Trigonal Sc2Y2GaN5 from first principles

This crystal was modelled from Sc2In2GaN5 (R-3m; itself made from ScN by substitution) by replacing In by Y.

Method
Structure relaxed by HSE06 in our DFT code. Also run on that structure: G0W0@HSE06 (VASP). Relaxed separately: r2SCAN (our DFT code).

Computing times, on virtual CPUs of a shared AMD EPYC server
Method | k-points | One run
HSE06 (our DFT code) | 5×5×5 | 71 s on 2 CPUs
r2SCAN (our DFT code) | 9×9×9 | 85 s on 1 CPU
r2SCAN+rVV10 (our DFT code) | 9×9×9 | 53 s on 1 CPU
MS0 (VASP) | 9×9×9 | not given
PBEsol0 (our DFT code) | 5×5×5 | 80 s on 2 CPUs
G0W0@HSE06 (VASP) | 4×4×4 | not given
evGW0@r2SCAN (VASP) | 4×4×4 | not given
One run is the wall time to compute the 10-atom cell from scratch, at fixed geometry with those k-points, plus any analysis of its bands, orbitals and charges, which differs between methods. Semilocal runs correct the energies, forces and stresses of HSE06 (our DFT code) and PBEsol0 (our DFT code) for a coarse k-mesh, and a single run's time leaves them out.

The G0W0@HSE06 gap is rough, as its basis and k-mesh aren't fully converged. The HSE06 k-mesh is coarse, which can put its gap about 0.05 eV off.

Properties
Property | Method and value
Band gap (eV) | HSE06 gives 1.29, G0W0@HSE06 gives 1.16, r2SCAN gives 0.74
Formation energy (eV/atom) | HSE06 gives −1.495, r2SCAN gives −1.610
Volume per atom (Å³) | HSE06 gives 12.16, r2SCAN gives 12.26
Bulk modulus (GPa) | HSE06 gives 196, r2SCAN gives 192
Harmonic-mean electron mass (m_e) | r2SCAN gives 0.310
Harmonic-mean hole mass (m_e) | r2SCAN gives 0.56

In HSE06 the gap is indirect. The self-consistent evGW0@r2SCAN in the program VASP gives a band gap of 0.97 eV. The hybrid PBEsol0 in our DFT code disagrees on the band gap, giving 1.90 eV. AM05 in the program VASP disagrees on the band gap, giving 0.28 eV.

Stability
At 0 K, PBEsol in our DFT code finds no imaginary vibration at the zone centre.

Structure
The crystal is trigonal (R-3m). Its primitive cell in POSCAR format:
Sc2Y2GaN5
1.0
-3.2663 0 0
1.6332 -2.8287 0
1.6332 0.9429 13.1615
N Sc Ga Y
5 2 1 2
Direct
0 0.5 0.5
0.8129 0.9064 0.7193
0.6076 0.3038 0.9114
0.3924 0.6962 0.0886
0.1871 0.0936 0.2807
0.2115 0.6058 0.8173
0.7885 0.3942 0.1827
0 0 0
0.5934 0.7967 0.3901
0.4066 0.2033 0.6099